Relaxed structures: Nb5Si

In Nb5Si, a fraction x of the Nb atoms was replaced by Mo. Every composition used one cell of 6 atoms with 5 of these sites, and the atoms and the lattice relaxed.

Nb5Si (Cmmm), relaxed in vdW-DF3-opt1 (Quantum ESPRESSO):
{"group": "Cmmm", "cell": {"a": 4.367, "b": 13.517, "c": 3.435}, "sites": [["Nb", "2a", 0, 0, 0], ["Nb", "4i", 0, 0.3349, 0], ["Nb", "4j", 0, 0.1597, 0.5], ["Si", "2c", 0, 0.5, 0.5]]}

Nb5Si (Cmmm), relaxed in HISS (our DFT code):
{"group": "Cmmm", "cell": {"a": 4.35, "b": 13.456, "c": 3.492}, "sites": [["Nb", "2a", 0, 0, 0], ["Nb", "4i", 0, 0.3376, 0], ["Nb", "4j", 0, 0.1578, 0.5], ["Si", "2c", 0, 0.5, 0.5]]}

Nb4MoSi (Cmmm), relaxed in PBEsol (our DFT code):
{"group": "Cmmm", "cell": {"a": 4.383, "b": 13.211, "c": 3.385}, "sites": [["Mo", "2a", 0, 0, 0], ["Nb", "4i", 0, 0.3373, 0], ["Nb", "4j", 0, 0.1575, 0.5], ["Si", "2c", 0, 0.5, 0.5]]}

Nb4MoSi (Cmmm), relaxed in vdW-DF3-opt1 (Quantum ESPRESSO):
{"group": "Cmmm", "cell": {"a": 4.395, "b": 13.251, "c": 3.393}, "sites": [["Mo", "2a", 0, 0, 0], ["Nb", "4i", 0, 0.337, 0], ["Nb", "4j", 0, 0.1576, 0.5], ["Si", "2c", 0, 0.5, 0.5]]}

Nb4MoSi (Cmmm), relaxed in HSE06 (our DFT code):
{"group": "Cmmm", "cell": {"a": 4.412, "b": 13.037, "c": 3.461}, "sites": [["Mo", "2a", 0, 0, 0], ["Nb", "4i", 0, 0.3394, 0], ["Nb", "4j", 0, 0.156, 0.5], ["Si", "2c", 0, 0.5, 0.5]]}

Nb4MoSi (Cmmm), relaxed in HISS (our DFT code):
{"group": "Cmmm", "cell": {"a": 4.411, "b": 12.947, "c": 3.483}, "sites": [["Mo", "2a", 0, 0, 0], ["Nb", "4i", 0, 0.3403, 0], ["Nb", "4j", 0, 0.1556, 0.5], ["Si", "2c", 0, 0.5, 0.5]]}

Nb2Mo3Si (Cmmm), relaxed in PBEsol (our DFT code):
{"group": "Cmmm", "cell": {"a": 4.32, "b": 13.188, "c": 3.262}, "sites": [["Mo", "2a", 0, 0, 0], ["Mo", "4i", 0, 0.3358, 0], ["Nb", "4j", 0, 0.1612, 0.5], ["Si", "2c", 0, 0.5, 0.5]]}

Nb2Mo3Si (Cmmm), relaxed in vdW-DF3-opt1 (Quantum ESPRESSO):
{"group": "Cmmm", "cell": {"a": 4.331, "b": 13.229, "c": 3.274}, "sites": [["Mo", "2a", 0, 0, 0], ["Mo", "4i", 0, 0.3355, 0], ["Nb", "4j", 0, 0.1612, 0.5], ["Si", "2c", 0, 0.5, 0.5]]}

Nb2Mo3Si (Cmmm), relaxed in HSE06 (our DFT code):
{"group": "Cmmm", "cell": {"a": 4.334, "b": 13.182, "c": 3.285}, "sites": [["Mo", "2a", 0, 0, 0], ["Mo", "4i", 0, 0.3364, 0], ["Nb", "4j", 0, 0.1609, 0.5], ["Si", "2c", 0, 0.5, 0.5]]}

Nb2Mo3Si (Cmmm), relaxed in HISS (our DFT code):
{"group": "Cmmm", "cell": {"a": 4.332, "b": 13.138, "c": 3.285}, "sites": [["Mo", "2a", 0, 0, 0], ["Mo", "4i", 0, 0.3376, 0], ["Nb", "4j", 0, 0.1608, 0.5], ["Si", "2c", 0, 0.5, 0.5]]}

NbMo4Si (Amm2), relaxed in PBEsol (our DFT code):
{"group": "Amm2", "cell": {"a": 3.207, "b": 4.307, "c": 13.132}, "sites": [["Mo", "2a", 0, 0, 0.0035], ["Mo", "2a", 0, 0, 0.3334], ["Mo", "2a", 0, 0, 0.663], ["Mo", "2b", 0.5, 0, 0.1636], ["Nb", "2b", 0.5, 0, 0.8382], ["Si", "2b", 0.5, 0, 0.4983]]}

NbMo4Si (Amm2), relaxed in vdW-DF3-opt1 (Quantum ESPRESSO):
{"group": "Amm2", "cell": {"a": 3.219, "b": 4.318, "c": 13.172}, "sites": [["Mo", "2a", 0, 0, 0.0036], ["Mo", "2a", 0, 0, 0.3332], ["Mo", "2a", 0, 0, 0.6631], ["Mo", "2b", 0.5, 0, 0.1637], ["Nb", "2b", 0.5, 0, 0.8382], ["Si", "2b", 0.5, 0, 0.4982]]}

NbMo4Si (Amm2), relaxed in HSE06 (our DFT code):
{"group": "Amm2", "cell": {"a": 3.235, "b": 4.313, "c": 13.085}, "sites": [["Mo", "2a", 0, 0, 0.0042], ["Mo", "2a", 0, 0, 0.3338], ["Mo", "2a", 0, 0, 0.6621], ["Mo", "2b", 0.5, 0, 0.1634], ["Nb", "2b", 0.5, 0, 0.8386], ["Si", "2b", 0.5, 0, 0.498]]}

NbMo4Si (Amm2), relaxed in HISS (our DFT code):
{"group": "Amm2", "cell": {"a": 3.234, "b": 4.311, "c": 13.033}, "sites": [["Mo", "2a", 0, 0, 0.0045], ["Mo", "2a", 0, 0, 0.3341], ["Mo", "2a", 0, 0, 0.6615], ["Mo", "2b", 0.5, 0, 0.1633], ["Nb", "2b", 0.5, 0, 0.8387], ["Si", "2b", 0.5, 0, 0.4979]]}

Mo5Si (Cmmm), relaxed in r2SCAN (our DFT code):
{"group": "Cmmm", "cell": {"a": 4.312, "b": 13.103, "c": 3.191}, "sites": [["Mo", "2a", 0, 0, 0], ["Mo", "4i", 0, 0.3349, 0], ["Mo", "4j", 0, 0.1638, 0.5], ["Si", "2c", 0, 0.5, 0.5]]}

Mo5Si (Cmmm), relaxed in PBEsol (our DFT code):
{"group": "Cmmm", "cell": {"a": 4.288, "b": 13.065, "c": 3.164}, "sites": [["Mo", "2a", 0, 0, 0], ["Mo", "4i", 0, 0.3348, 0], ["Mo", "4j", 0, 0.1643, 0.5], ["Si", "2c", 0, 0.5, 0.5]]}

Mo5Si (Cmmm), relaxed in vdW-DF3-opt1 (Quantum ESPRESSO):
{"group": "Cmmm", "cell": {"a": 4.298, "b": 13.101, "c": 3.177}, "sites": [["Mo", "2a", 0, 0, 0], ["Mo", "4i", 0, 0.3347, 0], ["Mo", "4j", 0, 0.1643, 0.5], ["Si", "2c", 0, 0.5, 0.5]]}

Mo5Si (Cmmm), relaxed in HSE06 (our DFT code):
{"group": "Cmmm", "cell": {"a": 4.283, "b": 13.056, "c": 3.179}, "sites": [["Mo", "2a", 0, 0, 0], ["Mo", "4i", 0, 0.3347, 0], ["Mo", "4j", 0, 0.1636, 0.5], ["Si", "2c", 0, 0.5, 0.5]]}

Mo5Si (Cmmm), relaxed in HISS (our DFT code):
{"group": "Cmmm", "cell": {"a": 4.277, "b": 12.981, "c": 3.182}, "sites": [["Mo", "2a", 0, 0, 0], ["Mo", "4i", 0, 0.3347, 0], ["Mo", "4j", 0, 0.1633, 0.5], ["Si", "2c", 0, 0.5, 0.5]]}
